Relaxed structures: LaTi3Si4

One point defect at a time was put into LaTi3Si4: Si vacancy (site 2 of 4); Si vacancy (site 3 of 4). The perfect cell has 32 atoms. Its lattice was held, and the atoms relaxed.

LaTi3Si4 (Pm), relaxed in LDA (Quantum ESPRESSO):
{"group": "Pm", "cell": {"a": 5.174, "b": 3.648, "c": 7.135, "beta": 92.55}, "sites": [["La", "1a", 0.3663, 0, 0.3168], ["Si", "1a", 0.6535, 0, 0.9457], ["Si", "1a", 0.8602, 0, 0.484], ["Si", "1b", 0.1383, 0.5, 0.5758], ["Si", "1b", 0.3607, 0.5, 0.006], ["Ti", "1a", 0.1125, 0, 0.8224], ["Ti", "1b", 0.6318, 0.5, 0.6927], ["Ti", "1b", 0.8768, 0.5, 0.1566]]}

A neutral Si vacancy (site 2 of 4) in LaTi3Si4 (Pm), 32-atom cell, relaxed in LDA (Quantum ESPRESSO):
31
Lattice="5.0182 0 -7.015 5.173 -7.2957 0.1178 -5.173 -7.2957 -0.1178" pbc="T T T"
Si 3.143 -9.054 -6.923
Si 8.326 -9.118 -6.911
Si 3.143 -5.538 -6.923
Si 8.326 -5.474 -6.911
Ti 5.612 -12.65 -6.036
Ti 5.612 -1.941 -6.036
Ti 5.657 -9.044 -5.84
Ti 5.657 -5.547 -5.84
La 3.199 -10.987 -4.783
La 3.199 -3.605 -4.783
La 8.478 -7.296 -4.683
La 2.625 -7.296 -4.507
Si 0.674 -10.984 -3.663
Si 5.763 -7.296 -3.685
Si 0.674 -3.608 -3.663
Si -0.558 -9.05 -3.088
Si -0.558 -5.541 -3.088
Si 4.373 -9.104 -2.953
Si 4.373 -5.487 -2.953
Ti 1.891 -12.815 -2.161
Ti 1.891 -1.776 -2.161
Ti 1.883 -9.235 -2.091
Ti 1.883 -5.356 -2.091
Ti -0.614 -10.906 -1.295
Ti -0.563 -7.296 -1.268
Ti -0.614 -3.686 -1.295
Ti 4.549 -7.296 -1.202
Si -3.455 -7.296 -0.436
Si 1.807 -7.296 -0.387
Si 1.809 -10.96 -0.341
Si 1.809 -3.632 -0.341

A neutral Si vacancy (site 3 of 4) in LaTi3Si4 (Pm), 32-atom cell, relaxed in LDA (Quantum ESPRESSO):
31
Lattice="5.0182 0 -7.015 5.173 -7.2957 0.1178 -5.173 -7.2957 -0.1178" pbc="T T T"
Si 3.18 -9.116 -7.003
Si 3.18 -5.476 -7.003
Ti 0.518 -9.119 -5.998
Ti 0.518 -5.472 -5.998
Ti 5.664 -9.247 -5.812
Ti 5.664 -5.345 -5.812
La 3.166 -10.962 -4.81
La 3.192 -7.296 -4.779
La 8.299 -7.296 -4.777
La 3.166 -3.63 -4.81
Si 0.637 -10.921 -3.673
Si 0.63 -7.296 -3.66
Si 0.637 -3.671 -3.673
Si 5.818 -7.296 -3.554
Si -0.816 -9.103 -3.054
Si -0.816 -5.488 -3.054
Si 4.378 -9.135 -2.897
Si 4.378 -5.456 -2.897
Ti 1.847 -12.779 -2.145
Ti 1.826 -9.11 -2.132
Ti 1.826 -5.482 -2.132
Ti 1.847 -1.812 -2.145
Ti -0.567 -10.914 -1.261
Ti -0.632 -7.296 -1.295
Ti -0.567 -3.678 -1.261
Ti 4.675 -7.296 -1.158
Si -3.339 -7.296 -0.441
Si 1.815 -10.952 -0.342
Si 1.815 -3.64 -0.342
Si 3.265 -9.081 0.027
Si 3.265 -5.51 0.027
